Relaxed structures: ScInAlN3

In ScInAlN3, a fraction x of the In atoms was replaced by Ga. Every composition used one cell of 12 atoms with 2 of these sites, and the atoms and the lattice relaxed.

ScInAlN3 (Imm2), relaxed in PBE (VASP):
{"group": "Imm2", "cell": {"a": 3.127, "b": 4.529, "c": 9.403}, "sites": [["Al", "2a", 0, 0, 0.3345], ["In", "2a", 0, 0, 0.6666], ["N", "2b", 0, 0.5, 0.3404], ["N", "2b", 0, 0.5, 0.6812], ["N", "2b", 0, 0.5, 0.9791], ["Sc", "2a", 0, 0, 0.9982]]}

Sc2InGaAl2N6 (C2), relaxed in PBE (VASP):
{"group": "C2", "cell": {"a": 5.397, "b": 9.266, "c": 5.394, "beta": 110.09}, "sites": [["Al", "2a", 0, 0.6682, 0], ["Al", "2b", 0, 0.1635, 0.5], ["Ga", "2b", 0, 0.8227, 0.5], ["In", "2a", 0, 0.3361, 0], ["N", "4c", 0.2386, 0.8205, 0.2605], ["N", "4c", 0.2428, 0.6671, 0.7455], ["N", "4c", 0.2458, 0.0175, 0.7475], ["Sc", "2a", 0, 0.0011, 0], ["Sc", "2b", 0, 0.4983, 0.5]]}
